Relaxed structures: Ti6NbAl5

Hydrostatic pressure was applied to Ti6NbAl5. The atoms and the lattice relaxed at each pressure.

Ti6NbAl5 (P2/m), at 4 GPa, relaxed in r2SCAN (VASP):
{"group": "P2/m", "cell": {"a": 4.697, "b": 5.884, "c": 6.925, "beta": 96.86}, "sites": [["Al", "1e", 0.5, 0.5, 0], ["Al", "2m", 0.1501, 0, 0.3263], ["Al", "2n", 0.1547, 0.5, 0.3379], ["Nb", "1d", 0.5, 0, 0], ["Ti", "2i", 0, 0.2555, 0], ["Ti", "4o", 0.3491, 0.2504, 0.6658]]}

Ti6NbAl5 (P2/m), at 4 GPa, relaxed in PBEsol (GPAW):
{"group": "P2/m", "cell": {"a": 4.684, "b": 5.823, "c": 6.881, "beta": 96.37}, "sites": [["Al", "1e", 0.5, 0.5, 0], ["Al", "2m", 0.1505, 0, 0.3274], ["Al", "2n", 0.1544, 0.5, 0.3379], ["Nb", "1d", 0.5, 0, 0], ["Ti", "2i", 0, 0.255, 0], ["Ti", "4o", 0.3499, 0.25, 0.6665]]}

Ti6NbAl5 (P2/m), at 8 GPa, relaxed in r2SCAN (VASP):
{"group": "P2/m", "cell": {"a": 4.651, "b": 5.836, "c": 6.863, "beta": 97.05}, "sites": [["Al", "1e", 0.5, 0.5, 0], ["Al", "2m", 0.1489, 0, 0.3266], ["Al", "2n", 0.154, 0.5, 0.3378], ["Nb", "1d", 0.5, 0, 0], ["Ti", "2i", 0, 0.2559, 0], ["Ti", "4o", 0.3496, 0.2505, 0.6655]]}

Ti6NbAl5 (P2/m), at 8 GPa, relaxed in PBEsol (GPAW):
{"group": "P2/m", "cell": {"a": 4.638, "b": 5.777, "c": 6.82, "beta": 96.54}, "sites": [["Al", "1e", 0.5, 0.5, 0], ["Al", "2m", 0.1494, 0, 0.3276], ["Al", "2n", 0.1538, 0.5, 0.3377], ["Nb", "1d", 0.5, 0, 0], ["Ti", "2i", 0, 0.2554, 0], ["Ti", "4o", 0.3502, 0.2501, 0.666]]}

Ti6NbAl5 (P2/m), at 12 GPa, relaxed in r2SCAN (VASP):
{"group": "P2/m", "cell": {"a": 4.611, "b": 5.792, "c": 6.807, "beta": 97.19}, "sites": [["Al", "1e", 0.5, 0.5, 0], ["Al", "2m", 0.148, 0, 0.3268], ["Al", "2n", 0.1534, 0.5, 0.3376], ["Nb", "1d", 0.5, 0, 0], ["Ti", "2i", 0, 0.2562, 0], ["Ti", "4o", 0.3499, 0.2506, 0.6651]]}

Ti6NbAl5 (P2/m), at 12 GPa, relaxed in PBEsol (GPAW):
{"group": "P2/m", "cell": {"a": 4.597, "b": 5.734, "c": 6.765, "beta": 96.7}, "sites": [["Al", "1e", 0.5, 0.5, 0], ["Al", "2m", 0.1485, 0, 0.3278], ["Al", "2n", 0.1533, 0.5, 0.3375], ["Nb", "1d", 0.5, 0, 0], ["Ti", "2i", 0, 0.2558, 0], ["Ti", "4o", 0.3505, 0.2503, 0.6656]]}

Ti6NbAl5 (P2/m), at 16 GPa, relaxed in r2SCAN (VASP):
{"group": "P2/m", "cell": {"a": 4.574, "b": 5.752, "c": 6.756, "beta": 97.3}, "sites": [["Al", "1e", 0.5, 0.5, 0], ["Al", "2m", 0.1471, 0, 0.327], ["Al", "2n", 0.1528, 0.5, 0.3375], ["Nb", "1d", 0.5, 0, 0], ["Ti", "2i", 0, 0.2564, 0], ["Ti", "4o", 0.3503, 0.2507, 0.6648]]}

Ti6NbAl5 (P2/m), at 16 GPa, relaxed in PBEsol (GPAW):
{"group": "P2/m", "cell": {"a": 4.56, "b": 5.695, "c": 6.714, "beta": 96.82}, "sites": [["Al", "1e", 0.5, 0.5, 0], ["Al", "2m", 0.1477, 0, 0.328], ["Al", "2n", 0.1528, 0.5, 0.3373], ["Nb", "1d", 0.5, 0, 0], ["Ti", "2i", 0, 0.2561, 0], ["Ti", "4o", 0.3507, 0.2504, 0.6652]]}
